Hexagonal Hf3Zr3AuSb2 from first principles

The starting structure is a calculated one from the Open Quantum Materials Database.

The geometry is from r2SCAN (our DFT code, 500 eV cutoff) under symmetry constraints. Single-point runs followed with the hybrid HSE06 (our DFT code). Values from PBEsol (our DFT code) and the machine-learned potential PET-OMat-S follow a separate relaxation.

Computing times, on virtual CPUs of a shared Intel Xeon server
Method | k-points | One run
r2SCAN (our DFT code) | 5×5×9 | 84 s on 2 CPUs
r2SCAN (VASP) | 5×5×9 | not given
PBEsol (our DFT code) | 5×5×9 | 1.7 min on 1 CPU
r2SCAN+SOC (our DFT code) | 5×5×9 | 3.5 min on 2 CPUs
HSE06 (our DFT code) | 5×5×9 | 2.6 min on 8 CPUs
PET-OMat-S | n/a | under 1 s on 1 CPU
One run is the wall time to compute the 9-atom cell from scratch, at fixed geometry with those k-points, plus any analysis of its bands, orbitals and charges, which differs between methods.

HSE06 tends to make a metal's bands too wide and its moments too large, so a GGA is often nearer to measurement. The density of states is a broadened average over interpolated bands, and can be 20% or more from the value at the Fermi level itself.

The crystal is hexagonal (P-62m). Its primitive cell in POSCAR format:
Hf3Zr3AuSb2
1.0
7.7457 0 0
-3.8728 6.708 0
0 0 3.7857
Zr Sb Hf Au
3 2 3 1
Direct
0.5934 0 0.5
0.4066 0.4066 0.5
0 0.5934 0.5
0.3333 0.6667 0
0.6667 0.3333 0
0.2517 0 0
0.7483 0.7483 0
0 0.2517 0
0 0 0.5

Property | r2SCAN | HSE06 | PBEsol | PET-OMat-S
Formation energy (eV/atom) | −0.643 | n/a | −0.613 | −0.537
Volume per atom (Å³) | 21.85 | n/a | 21.27 | 22.02
Bulk modulus (GPa) | n/a | n/a | 132 | 115
Density of states at E_F (states/eV per atom) | 0.54 | 0.45 | 0.59 | n/a
Shear modulus (GPa) | n/a | n/a | 66 | 45
Debye temperature from elasticity (K) | n/a | n/a | 297 | 246
Highest phonon at Γ (cm⁻¹) | n/a | n/a | 200 | 188

It has no band gap in r2SCAN, and the states at the Fermi level are mainly Zr d and Hf d. It has none in HSE06 either.

At 0 K, PBEsol finds no imaginary vibration at the zone centre.